Crystal record: Ba2ZrTiN4 (I-4)

Ba2ZrTiN4 was derived from BaZrN2 (I-42d) by replacing 50% of the Zr by Hf in an ordered pattern, then replacing Hf by Ti.

How was it computed?
Our DFT code relaxed the cell in r2SCAN, with our DFT code's soft PAW datasets, plane waves to 500 eV, Gaussian smearing of 0.02 eV. That geometry also served for the hybrid HSE06 (VASP). A copy was also relaxed with PBEsol (our DFT code).

Computing times, on virtual CPUs of a shared AMD EPYC server
Method | k-points | One run
r2SCAN (our DFT code) | 5×5×5 | 28 s on 1 CPU
PBEsol (our DFT code) | 5×5×5 | 19 s on 1 CPU
HLE17 (VASP) | 5×5×5 | not given
mBJ (VASP) | 5×5×5 | not given
HSE06 (VASP) | 3×3×3 | not given
PBEsol+DMFT (w2dynamics) | 8×8×8 | not given
One run is the wall time to compute the 8-atom cell from scratch, at fixed geometry with those k-points, plus any analysis of its bands, orbitals and charges, which differs between methods. DMFT's k-points and times are for primitive cells, which can have fewer atoms, and one run covers its bands and all the iterations of its loop.

Where are the atoms?
The crystal is tetragonal (I-4). Its primitive cell in JSON:
{"lattice_angstrom": [[-2.949, 2.949, 4.186], [2.949, -2.949, 4.186], [2.949, 2.949, -4.186]], "species": ["N", "N", "N", "N", "Ti", "Zr", "Ba", "Ba"], "fractional": [[0.5158, 0.632, 0.4064], [0.368, 0.7744, 0.8839], [0.2256, 0.1095, 0.5936], [0.8905, 0.4842, 0.1161], [0.25, 0.75, 0.5], [0.5, 0.5, 0.0], [0.75, 0.25, 0.5], [0.0, 0.0, 0.0]]}

What is known of its stability?
At 0 K, r2SCAN finds no imaginary vibration at the zone centre, though the machine-learned potential PET-OMAD-S finds it unstable, with imaginary vibration in a supercell of 64 atoms (down to 45i cm⁻¹).

What does the calculation predict?
Property | r2SCAN | HSE06 | PBEsol
Band gap (eV) | 2.43 | 3.04 | 2.04
Formation energy (eV/atom) | −1.453 | n/a | −1.319
Volume per atom (Å³) | 18.20 | n/a | 17.69
Mean static permittivity | 19.6 | n/a | 20.1
Bulk modulus (GPa) | n/a | n/a | 93

In r2SCAN the gap is indirect; the valence edge is mainly N p; the conduction edge is mainly Ba d, Ti d and Zr d. Dynamical mean-field theory (PBEsol+DMFT in w2dynamics; U = 4.6 eV and J = 0.57 eV on Ti d; a static U of 6 eV on N p) describes the paramagnet at 600 K. Such results depend on U and J, and a gap is typically 0.6 eV off. The paramagnet is an insulator, whose states are 2% Ti d just below the gap and 28% just above. It has a gap of about 2.9 eV and no large unscreened d moment.